Crystal record: Ru2P3N (Pm)

This crystal was derived from RuN2 (Pnnm) by replacing 75% of the N by P in an ordered pattern.

How was it computed?
Structure relaxed by r2SCAN in the program VASP. Relaxed separately: PBEsol (GPAW) and the machine-learned potential MACE-MPA-0.

Computing times, on virtual CPUs of a shared Intel Xeon server
Method | k-points | One run
r2SCAN (VASP) | 9×7×13 | not given
r2SCAN (GPAW) | 9×7×13 | 6.8 min on 8 CPUs
PBEsol (GPAW) | 9×7×13 | 2.5 min on 8 CPUs
OFR2 (VASP) | 9×7×13 | not given
HSE06 (VASP) | 5×4×7 | not given
MACE-MPA-0 | n/a | under 1 s on 1 CPU
One run is the wall time to compute the 6-atom cell from scratch, at fixed geometry with those k-points, plus any analysis of its bands, orbitals and charges, which differs between methods.

The formation energy's elemental references include orthorhombic P. The density of states is a broadened average over interpolated bands, and can be 20% or more from the value at the Fermi level itself.

Where are the atoms?
data_Ru2P3N
_symmetry_space_group_name_H-M 'Pm'
_symmetry_Int_Tables_number 6
_cell_length_a 4.798
_cell_length_b 2.867
_cell_length_c 5.741
_cell_angle_alpha 90
_cell_angle_beta 91.23
_cell_angle_gamma 90
loop_
_atom_site_label
_atom_site_fract_x
_atom_site_fract_y
_atom_site_fract_z
P1 0.1265 0 0.3936
N1 0.8503 0 0.5905
P2 0.6606 0.5 0.1328
P3 0.3426 0.5 0.8753
Ru1 0.9951 0 0.998
Ru2 0.5248 0.5 0.5098

What does the calculation predict?
Property | Method and value
Formation energy (eV/atom) | r2SCAN gives −0.332, PBEsol gives −0.329, MACE-MPA-0 gives −0.247
Volume per atom (Å³) | r2SCAN gives 13.16, PBEsol gives 12.88, MACE-MPA-0 gives 13.33
Bulk modulus (GPa) | MACE-MPA-0 gives 147
Density of states within 0.4 eV of E_F (states/eV per atom) | r2SCAN gives 0.16, PBEsol gives 0.19

It has no band gap in r2SCAN, and the states at the Fermi level are mainly Ru d and P p.

What is known of its stability?
At 0 K, MACE-MPA-0 finds no imaginary vibration in a supercell of 24 atoms. Its r2SCAN energy of mixing from RuN2 and RuP2 in the Pnnm structure is +131 meV/atom.